Relaxed structures: Sb2Se2Te

Biaxial strain was applied to Sb2Se2Te in the (0001) plane. Positive strain is tensile. Indices refer to the conventional cell of the ordered crystal (R-3m). The atoms and the rest of the lattice relaxed, so that the only stress is the imposed one.

Sb2Se2Te (R-3m), relaxed in PBE+D3(BJ) (VASP):
{"group": "R-3m", "cell": {"a": 4.109, "c": 28.582}, "sites": [["Sb", "6c", 0, 0, 0.4049], ["Se", "6c", 0, 0, 0.2086], ["Te", "3a", 0, 0, 0]]}

Sb2Se2Te (R-3m), -2% biaxial strain in the (0001) plane, relaxed in PBE+D3(BJ) (VASP):
{"group": "R-3m", "cell": {"a": 4.027, "c": 29.206}, "sites": [["Sb", "6c", 0, 0, 0.4045], ["Se", "6c", 0, 0, 0.2089], ["Te", "3a", 0, 0, 0]]}

Sb2Se2Te (R-3m), -2% biaxial strain in the (0001) plane, relaxed in r2SCAN+rVV10 (VASP):
{"group": "R-3m", "cell": {"a": 4.038, "c": 30.174}, "sites": [["Sb", "6c", 0, 0, 0.4026], ["Se", "6c", 0, 0, 0.213], ["Te", "3a", 0, 0, 0]]}

Sb2Se2Te (R-3m), -1% biaxial strain in the (0001) plane, relaxed in PBE+D3(BJ) (VASP):
{"group": "R-3m", "cell": {"a": 4.068, "c": 28.89}, "sites": [["Sb", "6c", 0, 0, 0.4047], ["Se", "6c", 0, 0, 0.2087], ["Te", "3a", 0, 0, 0]]}

Sb2Se2Te (R-3m), -1% biaxial strain in the (0001) plane, relaxed in r2SCAN+rVV10 (VASP):
{"group": "R-3m", "cell": {"a": 4.079, "c": 29.851}, "sites": [["Sb", "6c", 0, 0, 0.4029], ["Se", "6c", 0, 0, 0.2129], ["Te", "3a", 0, 0, 0]]}

Sb2Se2Te (R-3m), +1% biaxial strain in the (0001) plane, relaxed in PBE+D3(BJ) (VASP):
{"group": "R-3m", "cell": {"a": 4.15, "c": 28.261}, "sites": [["Sb", "6c", 0, 0, 0.4052], ["Se", "6c", 0, 0, 0.2084], ["Te", "3a", 0, 0, 0]]}

Sb2Se2Te (R-3m), +1% biaxial strain in the (0001) plane, relaxed in r2SCAN+rVV10 (VASP):
{"group": "R-3m", "cell": {"a": 4.161, "c": 29.188}, "sites": [["Sb", "6c", 0, 0, 0.4034], ["Se", "6c", 0, 0, 0.2124], ["Te", "3a", 0, 0, 0]]}

Sb2Se2Te (R-3m), +2% biaxial strain in the (0001) plane, relaxed in PBE+D3(BJ) (VASP):
{"group": "R-3m", "cell": {"a": 4.191, "c": 27.945}, "sites": [["Sb", "6c", 0, 0, 0.4054], ["Se", "6c", 0, 0, 0.2083], ["Te", "3a", 0, 0, 0]]}

Sb2Se2Te (R-3m), +2% biaxial strain in the (0001) plane, relaxed in r2SCAN+rVV10 (VASP):
{"group": "R-3m", "cell": {"a": 4.202, "c": 28.834}, "sites": [["Sb", "6c", 0, 0, 0.4038], ["Se", "6c", 0, 0, 0.2121], ["Te", "3a", 0, 0, 0]]}

Sb2Se2Te (R-3m), +2% biaxial strain in the (0001) plane, other dimensions held, relaxed in PBE+D3(BJ) (VASP):
{"group": "R-3m", "cell": {"a": 4.191, "c": 28.577}, "sites": [["Sb", "6c", 0, 0, 0.4045], ["Se", "6c", 0, 0, 0.2101], ["Te", "3a", 0, 0, 0]]}

Sb2Se2Te (R-3m), +2% biaxial strain in the (0001) plane, other dimensions held, relaxed in r2SCAN+rVV10 (VASP):
{"group": "R-3m", "cell": {"a": 4.202, "c": 29.511}, "sites": [["Sb", "6c", 0, 0, 0.4026], ["Se", "6c", 0, 0, 0.2143], ["Te", "3a", 0, 0, 0]]}
